Computed properties of TaCrSiC3 (P3m1)

This crystal was built from TaMoSiC3 (P3m1; itself made from SiC by substitution) by replacing Mo by Cr.

How was it computed?
We optimised the atoms and lattice with plane-wave r2SCAN in our DFT code, keeping the symmetry. For comparison we relaxed it with the hybrid HSE06 (our DFT code) and PBEsol (our DFT code).

Computing times, on virtual CPUs of a shared AMD EPYC server
Method | k-points | One run
r2SCAN (our DFT code) | 14×14×5 | 1.9 min on 1 CPU
PBEsol (our DFT code) | 14×14×5 | 70 s on 1 CPU
r2SCAN+SOC (VASP) | 14×14×5 | not given
LAK (VASP) | 14×14×5 | not given
TM (VASP) | 14×14×5 | not given
HSE06 (our DFT code) | 11×11×4 | 56 s on 6 CPUs
HISS (our DFT code) | 11×11×4 | 70 s on 6 CPUs
RPA@PBEsol (VASP) | n/a | not given
PBEsol+DMFT (w2dynamics) | 18×18×6 | not given
One run is the wall time to compute the 6-atom cell from scratch, at fixed geometry with those k-points, plus any analysis of its bands, orbitals and charges, which differs between methods. The RPA's time for a cell covers about twenty starts of its program, on the primitive cell and several k-meshes, which count as one run. DMFT's k-points and times are for primitive cells, which can have fewer atoms, and one run covers its bands and all the iterations of its loop.

r2SCAN tends to overstate a metal's moments. The formation energy's elemental references include diamond-cubic C. HSE06 tends to make a metal's bands too wide and its moments too large, so a GGA is often nearer to measurement. Bulk TaCrSiC3 was computed with parallel spins. At its relaxed geometry under PBEsol, the lower of two antiparallel starts ends within 15 meV per magnetic atom, so the true order is left open. That test may not hold for r2SCAN, which finds much larger moments.

What does the calculation predict?
Method | Formation energy (eV/atom) | Spin moment per atom (μB) | Volume per atom (Å³) | Bulk modulus (GPa)
r2SCAN | 0.057 | 0.40 | 11.95 | n/a
HSE06 | 0.186 | 0.46 | 11.99 | 190
PBEsol | 0.187 | 0.23 | 11.55 | 209

It has no band gap in r2SCAN, and the states at the Fermi level are mainly Ta d, Cr d and C p. It has none in HSE06 or HISS either. Dynamical mean-field theory (PBEsol+DMFT in w2dynamics; U = 4.5 eV and J = 0.7 eV on Cr d) describes the paramagnet at 600 K. Such results depend on U and J. The paramagnet is a bad metal, in which d electrons of Cr scatter too strongly to form quasiparticles, so it has no mass enhancement. It has unscreened d moments of up to 1.7 μB.

What is known of its stability?
At 0 K, r2SCAN finds no imaginary vibration at the zone centre. In r2SCAN it is unstable against its elements. The RPA's numerical error is about 5 meV per atom in a crystal with a clear gap and 15 in one without (40 in a magnetic metal), or at times three times that, so it doesn't resolve smaller differences. Its formation energies count from magnetic elements whose own energies can be 0.1 to 0.2 eV per atom off. In RPA@PBEsol (VASP), at the r2SCAN geometry and so with some strain energy, this crystal's formation energy from the elements is 0.181 eV/atom.

Where are the atoms?
data_TaCrSiC3
_symmetry_space_group_name_H-M 'P3m1'
_symmetry_Int_Tables_number 156
_cell_length_a 3.199
_cell_length_b 3.199
_cell_length_c 8.095
_cell_angle_alpha 90
_cell_angle_beta 90
_cell_angle_gamma 120
loop_
_atom_site_label
_atom_site_fract_x
_atom_site_fract_y
_atom_site_fract_z
C1 0 0 0.9791
C2 0.6667 0.3333 0.6752
C3 0.3333 0.6667 0.3451
Si1 0 0 0.7379
Cr1 0.6667 0.3333 0.4222
Ta1 0.3333 0.6667 0.0905